Computed properties of MnIn2S2Se2 (P1)

MnIn2S2Se2 was built from MnGa2S2Se2 (P1) by replacing Ga by In.

The geometry is from HSE06 (our DFT code, 420 eV cutoff). Single-point runs followed with vdW-DF-cx+U (VASP; U = 4.5 eV on Mn d). Values from r2SCAN (our DFT code) follow a separate relaxation.

Computing times, on virtual CPUs of a shared AMD EPYC server
Method | k-points | One run
HSE06 (our DFT code) | 3×3×3 | 1.7 min on 2 CPUs
r2SCAN (our DFT code) | 6×6×5 | 3.3 min on 2 CPUs
vdW-DF-cx+U (VASP) | 6×6×5 | not given
r2SCAN+rVV10 (our DFT code) | 6×6×5 | 98 s on 2 CPUs
TASK (GPAW) | 6×6×5 | not given
M08-HX (VASP) | 3×3×3 | not given
PBEsol+DMFT (w2dynamics) | 6×6×6 | not given
One run is the wall time to compute the 7-atom cell from scratch, at fixed geometry with those k-points, plus any analysis of its bands, orbitals and charges, which differs between methods. Semilocal runs correct the energies, forces and stresses of HSE06 (our DFT code) for a coarse k-mesh, and a single run's time leaves them out. DMFT's k-points and times are for primitive cells, which can have fewer atoms, and one run covers its bands and all the iterations of its loop.

The formation energy's elemental references include antiferromagnetic fcc Mn and the S8 molecule. The HSE06 k-mesh is coarse, which can put its gap about 0.05 eV off. Bulk MnIn2S2Se2 was computed with parallel spins. At its relaxed geometry under PBEsol, the lower of two antiparallel starts ends within 15 meV per magnetic atom, so the true order is left open.

The crystal is triclinic (P1). Its primitive cell in JSON:
{"lattice_angstrom": [[5.7483, -0.0002, -0.0134], [-0.0042, 5.795, 0.0076], [-2.8438, -2.7991, 5.7283]], "species": ["S", "S", "Mn", "In", "In", "Se", "Se"], "fractional": [[0.3812, 0.8935, 0.2488], [0.6349, 0.6436, 0.7511], [0.0034, 0.0059, 0.0013], [0.259, 0.7662, 0.4998], [0.5014, 0.5192, 0.9983], [0.0977, 0.1483, 0.7304], [0.8724, 0.3797, 0.2689]]}

Property | HSE06 | r2SCAN | vdW-DF-cx+U
Band gap (eV) | 2.04 | 1.37 | 1.15
Formation energy (eV/atom) | −0.808 | −0.828 | n/a
Spin moment per atom (μB) | 0.71 | 0.71 | 0.71
Volume per atom (Å³) | 27.25 | 26.79 | n/a

M08-HX typically makes a semiconductor's gap 2.1 eV too wide. The hybrid M08-HX in the program VASP disagrees on the band gap, giving 4.34 eV. PBEsol in our DFT code disagrees on the formation energy, giving −0.493 eV/atom. Dynamical mean-field theory (PBEsol+DMFT in w2dynamics; U = 6 eV and J = 0.76 eV on Mn d; a static U of 3 eV on S p and 3 eV on Se p) describes the paramagnet at 600 K. Such results depend on U and J, and a gap is typically 0.6 eV off. The paramagnet is an insulator, whose gap is set by a wide band with few states. It has a gap of about 1.7 eV and unscreened d moments of up to 4.8 μB.

At 0 K, HSE06 finds no imaginary vibration at the zone centre.